Relaxed structures: TiAl3

In TiAl3, every Ti atom was replaced by Nb, Mo or Ta. Each began in the structure of TiAl3, and the atoms and the lattice relaxed within its symmetry.

TiAl3 (P63/mmc), relaxed in vdW-DF3-opt2 (Quantum ESPRESSO):
{"group": "P6_3/mmc", "cell": {"a": 5.556, "c": 4.738}, "sites": [["Al", "6h", 0.1667, 0.3335, 0.25], ["Ti", "2d", "1/3", "2/3", 0.75]]}

TiAl3 (P63/mmc), relaxed in rSCAN (VASP):
{"group": "P6_3/mmc", "cell": {"a": 5.523, "c": 4.722}, "sites": [["Al", "6h", 0.1665, 0.333, 0.25], ["Ti", "2d", "1/3", "2/3", 0.75]]}

TiAl3 (P63/mmc), relaxed in HSE06 (our DFT code):
{"group": "P6_3/mmc", "cell": {"a": 5.522, "c": 4.729}, "sites": [["Al", "6h", 0.1666, 0.3331, 0.25], ["Ti", "2d", "1/3", "2/3", 0.75]]}

NbAl3 (P63/mmc), unstable to distortion according to a learned potential, relaxed in r2SCAN (our DFT code):
{"group": "P6_3/mmc", "cell": {"a": 5.587, "c": 4.685}, "sites": [["Al", "6h", 0.1642, 0.3283, 0.25], ["Nb", "2d", "1/3", "2/3", 0.75]]}

NbAl3 (P63/mmc), unstable to distortion according to a learned potential, relaxed in PBEsol (our DFT code):
{"group": "P6_3/mmc", "cell": {"a": 5.572, "c": 4.684}, "sites": [["Al", "6h", 0.1651, 0.3302, 0.25], ["Nb", "2d", "1/3", "2/3", 0.75]]}

NbAl3 (P63/mmc), unstable to distortion according to a learned potential, relaxed in vdW-DF3-opt2 (Quantum ESPRESSO):
{"group": "P6_3/mmc", "cell": {"a": 5.604, "c": 4.724}, "sites": [["Al", "6h", 0.1651, 0.3302, 0.25], ["Nb", "2d", "1/3", "2/3", 0.75]]}

NbAl3 (P63/mmc), unstable to distortion according to a learned potential, relaxed in HSE06 (our DFT code):
{"group": "P6_3/mmc", "cell": {"a": 5.585, "c": 4.672}, "sites": [["Al", "6h", 0.1634, 0.3268, 0.25], ["Nb", "2d", "1/3", "2/3", 0.75]]}

MoAl3 (P63/mmc), unstable to distortion according to a learned potential, relaxed in vdW-DF3-opt2 (Quantum ESPRESSO):
{"group": "P6_3/mmc", "cell": {"a": 5.543, "c": 4.566}, "sites": [["Al", "6h", 0.1669, 0.3339, 0.25], ["Mo", "2d", "1/3", "2/3", 0.75]]}

MoAl3 (P63/mmc), unstable to distortion according to a learned potential, relaxed in rSCAN (VASP):
{"group": "P6_3/mmc", "cell": {"a": 5.517, "c": 4.522}, "sites": [["Al", "6h", 0.1664, 0.3328, 0.25], ["Mo", "2d", "1/3", "2/3", 0.75]]}

MoAl3 (P63/mmc), unstable to distortion according to a learned potential, relaxed in HSE06 (our DFT code):
{"group": "P6_3/mmc", "cell": {"a": 5.519, "c": 4.506}, "sites": [["Al", "6h", 0.1666, 0.3333, 0.25], ["Mo", "2d", "1/3", "2/3", 0.75]]}

TaAl3 (P63/mmc), unstable to distortion according to a learned potential, relaxed in r2SCAN (our DFT code):
{"group": "P6_3/mmc", "cell": {"a": 5.579, "c": 4.683}, "sites": [["Al", "6h", 0.1655, 0.331, 0.25], ["Ta", "2d", "1/3", "2/3", 0.75]]}

TaAl3 (P63/mmc), unstable to distortion according to a learned potential, relaxed in PBEsol (our DFT code):
{"group": "P6_3/mmc", "cell": {"a": 5.572, "c": 4.687}, "sites": [["Al", "6h", 0.1663, 0.3325, 0.25], ["Ta", "2d", "1/3", "2/3", 0.75]]}

TaAl3 (P63/mmc), unstable to distortion according to a learned potential, relaxed in vdW-DF3-opt2 (Quantum ESPRESSO):
{"group": "P6_3/mmc", "cell": {"a": 5.604, "c": 4.728}, "sites": [["Al", "6h", 0.1663, 0.3325, 0.25], ["Ta", "2d", "1/3", "2/3", 0.75]]}

TaAl3 (P63/mmc), unstable to distortion according to a learned potential, relaxed in HSE06 (our DFT code):
{"group": "P6_3/mmc", "cell": {"a": 5.579, "c": 4.699}, "sites": [["Al", "6h", 0.1652, 0.3303, 0.25], ["Ta", "2d", "1/3", "2/3", 0.75]]}

MoAl3 (P63/mmc), held on the lattice of TiAl3, relaxed in r2SCAN (our DFT code):
{"group": "P6_3/mmc", "cell": {"a": 5.531, "c": 4.712}, "sites": [["Al", "6h", 0.1667, 0.3333, 0.25], ["Mo", "2d", "1/3", "2/3", 0.75]]}

MoAl3 (P63/mmc), held on the lattice of TiAl3, relaxed in PBEsol (our DFT code):
{"group": "P6_3/mmc", "cell": {"a": 5.532, "c": 4.682}, "sites": [["Al", "6h", 0.1673, 0.3347, 0.25], ["Mo", "2d", "1/3", "2/3", 0.75]]}

MoAl3 (P63/mmc), held on the lattice of TiAl3, relaxed in vdW-DF3-opt2 (Quantum ESPRESSO):
{"group": "P6_3/mmc", "cell": {"a": 5.557, "c": 4.737}, "sites": [["Al", "6h", 0.1673, 0.3345, 0.25], ["Mo", "2d", "1/3", "2/3", 0.75]]}

MoAl3 (P63/mmc), held on the lattice of TiAl3, relaxed in HSE06 (our DFT code):
{"group": "P6_3/mmc", "cell": {"a": 5.522, "c": 4.729}, "sites": [["Al", "6h", 0.1667, 0.3335, 0.25], ["Mo", "2d", "1/3", "2/3", 0.75]]}
